Relaxed structures: AgNO2

Sheets with different numbers of (010) layers were taken from layered AgNO2, stacked as in the bulk. Each sheet stands free in vacuum, and its atoms and in-plane lattice relaxed.

A sheet of AgNO2 (Imm2), 1 layer, unstable to distortion according to a learned potential, relaxed in r2SCAN+D3(BJ) (VASP):
4
Lattice="4.8701 0 0 0 3.0892 0 0 0 15.1328" pbc="T T F"
O 2.309 0 6.498
Ag 0.214 0 7.566
N 2.96 0 7.566
O 2.309 0 8.634

A sheet of AgNO2 (Imm2), 1 layer, unstable to distortion according to a learned potential, relaxed in rev-vdW-DF2 (VASP):
4
Lattice="4.8857 0 0 0 3.1682 0 0 0 15.1328" pbc="T T F"
O 2.317 0 6.492
Ag 0.213 0 7.566
N 2.971 0 7.566
O 2.317 0 8.641

A sheet of AgNO2 (Imm2), 2 layers, relaxed in r2SCAN+D3(BJ) (VASP):
8
Lattice="4.9537 0 0 0 3.1145 0 0 0 18.3906" pbc="T T F"
O 2.476 0 6.261
N 3.025 0 7.349
Ag 0.168 0 7.768
O 2.257 0 8.396
O 4.734 1.557 9.994
Ag 2.645 1.557 10.622
N 0.548 1.557 11.042
O 4.953 1.557 12.13

A sheet of AgNO2 (Imm2), 2 layers, relaxed in rev-vdW-DF2 (VASP):
8
Lattice="4.96 0 0 0 3.1759 0 0 0 18.3906" pbc="T T F"
O 2.51 0 6.201
N 3.031 0 7.309
Ag 0.157 0 7.742
O 2.238 0 8.35
O 4.718 1.588 10.041
Ag 2.637 1.588 10.649
N 0.551 1.588 11.082
O 0.03 1.588 12.189

A sheet of AgNO2 (Imm2), 3 layers, relaxed in r2SCAN+D3(BJ) (VASP):
12
Lattice="4.9888 0 0 0 3.1318 0 0 0 21.6485" pbc="T T F"
O 2.433 0 6.356
N 3.044 0 7.425
Ag 0.217 0 7.651
O 2.329 0 8.488
O 4.831 1.566 9.765
N 0.526 1.566 10.824
Ag 2.701 1.566 10.824
O 4.831 1.566 11.884
O 2.329 0 13.161
Ag 0.217 0 13.998
N 3.044 0 14.224
O 2.433 0 15.292

A sheet of AgNO2 (Imm2), 3 layers, relaxed in rev-vdW-DF2 (VASP):
12
Lattice="4.9718 0 0 0 3.1892 0 0 0 21.6485" pbc="T T F"
O 2.509 0 6.147
N 3.055 0 7.249
Ag 0.199 0 7.589
O 2.284 0 8.294
O 4.79 1.595 9.757
N 0.504 1.595 10.824
Ag 2.66 1.595 10.824
O 4.79 1.595 11.891
O 2.284 0 13.355
Ag 0.199 0 14.06
N 3.055 0 14.399
O 2.509 0 15.501
